Crystal record: Ga6TeSe2S3 (P3m1)

The starting structure is that of GaSe (R3m), with 1/2 of the Se replaced by S and 1/6 of the Se replaced by Te in one ordered arrangement.

r2SCAN+D3(BJ): meta-GGA DFT (VASP), gave the structure
rev-vdW-DF2: plane-wave DFT (VASP), relaxed for itself
PET-OMat-S+D3(BJ): machine-learned potential, relaxed for itself

Computing times, on virtual CPUs of a shared Intel Xeon server
Method | k-points | One run
r2SCAN+D3(BJ) (VASP) | 7×7×1 | not given
r2SCAN+D3(BJ) (GPAW) | 7×7×1 | 3.9 min on 6 CPUs
rev-vdW-DF2 (VASP) | 7×7×1 | not given
r2SCAN+rVV10 (VASP) | 7×7×1 | not given
r2SCAN0 (VASP) | 4×4×1 | not given
HSE06+D3(BJ) (VASP) | 3×3×1 | not given
PET-OMat-S+D3(BJ) | n/a | under 1 s on 1 CPU
One run is the wall time to compute the 12-atom cell from scratch, at fixed geometry with those k-points, plus any analysis of its bands, orbitals and charges, which differs between methods. Semilocal runs correct the energies, forces and stresses of HSE06+D3(BJ) (VASP) for a coarse k-mesh, and a single run's time leaves them out.

The formation energy's elemental references include the S8 molecule.

Method | Formation energy (eV/atom) | Bulk modulus (GPa)
r2SCAN+D3(BJ) | −0.663 | n/a
rev-vdW-DF2 | −0.573 | n/a
PET-OMat-S+D3(BJ) | −0.562 | 31

At 0 K, PET-OMat-S+D3(BJ) finds no imaginary vibration in a supercell of 48 atoms.

data_Ga6TeSe2S3
_symmetry_space_group_name_H-M 'P3m1'
_symmetry_Int_Tables_number 156
_cell_length_a 3.726
_cell_length_b 3.726
_cell_length_c 23.812
_cell_angle_alpha 90
_cell_angle_beta 90
_cell_angle_gamma 120
loop_
_atom_site_label
_atom_site_fract_x
_atom_site_fract_y
_atom_site_fract_z
S1 0.3333 0.6667 0.9002
S2 0.3333 0.6667 0.0866
S3 0.6667 0.3333 0.5737
Ga1 0 0 0.9421
Ga2 0 0 0.0446
Ga3 0.3333 0.6667 0.6157
Ga4 0.3333 0.6667 0.7178
Ga5 0.6667 0.3333 0.2894
Ga6 0.6667 0.3333 0.3909
Se1 0 0 0.44
Se2 0.6667 0.3333 0.7668
Te1 0 0 0.2301